Relaxed structures: HfSeS

Sheets with different numbers of (001) layers were taken from layered HfSeS, stacked as in the bulk. Indices refer to the conventional cell of the ordered crystal (Cm). On the hexagonal axes of the simpler crystal in which Se and S aren't told apart, (001) is of the type {0001}. Each sheet stands free in vacuum, and its atoms and in-plane lattice relaxed.

HfSeS (Cm), relaxed in r2SCAN+D3(BJ) (VASP):
{"group": "Cm", "cell": {"a": 6.374, "b": 11.041, "c": 6.079, "beta": 90.72}, "sites": [["Hf", "2a", 0.1733, 0.5, 0.9962], ["Hf", "4b", 0.1632, 0.1668, 0.9958], ["S", "2a", 0.0049, 0, 0.2281], ["S", "4b", 0.3295, 0.3323, 0.7659], ["Se", "2a", 0.3323, 0, 0.7372], ["Se", "4b", 0.0021, 0.3342, 0.2575]]}

HfSeS (Cm), relaxed in PBE+D3(BJ) (VASP):
{"group": "Cm", "cell": {"a": 6.329, "b": 10.962, "c": 5.965, "beta": 90.71}, "sites": [["Hf", "2a", 0.1731, 0.5, 0.9961], ["Hf", "4b", 0.1633, 0.1668, 0.9955], ["S", "2a", 0.0048, 0, 0.2366], ["S", "4b", 0.3295, 0.3324, 0.7572], ["Se", "2a", 0.3322, 0, 0.7277], ["Se", "4b", 0.0022, 0.3341, 0.2671]]}

A sheet of HfSeS (Cm), 1 layer, relaxed in r2SCAN+D3(BJ) (VASP):
9
Lattice="6.3844 0 0 -3.1922 5.5318 0 0 0 16.2174" pbc="T T F"
Se 1.081 1.844 6.516
S -2.136 3.702 6.707
S 1.056 5.518 6.707
Hf 3.232 1.844 8.1
Hf -0.021 3.689 8.1
Hf 3.172 5.531 8.1
S -1.048 1.844 9.502
Se 2.121 0.014 9.694
Se 2.121 3.674 9.694

A sheet of HfSeS (Cm), 1 layer, relaxed in PBE+D3(BJ) (VASP):
9
Lattice="6.3487 0 0 -3.1744 5.5014 0 0 0 16.2174" pbc="T T F"
Se 1.074 1.834 6.488
S -2.124 3.682 6.685
S 1.05 5.487 6.685
Hf 6.329 -0.001 8.098
Hf 3.213 1.834 8.098
Hf -0.02 3.668 8.098
S -1.042 1.834 9.524
Se 2.109 0.013 9.722
Se 2.109 3.654 9.722

A sheet of HfSeS (Cm), 2 layers, relaxed in r2SCAN+D3(BJ) (VASP):
18
Lattice="6.3785 0 0 -3.1893 5.5257 0 0 0 22.182" pbc="T T F"
Se 1.079 1.842 6.442
S 4.243 3.696 6.632
S 1.054 5.513 6.632
Hf 6.357 0.001 8.024
Hf 3.229 1.842 8.03
Hf -0.021 3.683 8.024
S -1.049 1.842 9.436
Se 2.118 0.009 9.617
Se 2.118 3.674 9.617
Se 1.002 1.842 12.564
S 4.171 3.697 12.74
S 0.982 5.512 12.74
Hf 3.157 1.842 14.136
Hf -0.095 3.686 14.139
Hf 3.094 5.523 14.139
S 5.256 1.842 15.542
Se 2.044 0.014 15.733
Se 2.044 3.67 15.733

A sheet of HfSeS (Cm), 2 layers, relaxed in PBE+D3(BJ) (VASP):
18
Lattice="6.3382 0 0 -3.1691 5.491 0 0 0 22.182" pbc="T T F"
Se 1.073 1.83 6.472
S 4.216 3.672 6.668
S 1.047 5.479 6.668
Hf 6.317 0.001 8.082
Hf 3.207 1.83 8.091
Hf -0.021 3.659 8.082
S -1.043 1.83 9.52
Se 2.105 0.008 9.703
Se 2.105 3.653 9.703
Se 0.994 1.83 12.479
S 4.146 3.674 12.657
S 0.977 5.478 12.657
Hf 3.136 1.83 14.073
Hf -0.094 3.664 14.078
Hf 3.075 5.488 14.078
S 5.222 1.83 15.505
Se 2.032 0.014 15.703
Se 2.032 3.647 15.703
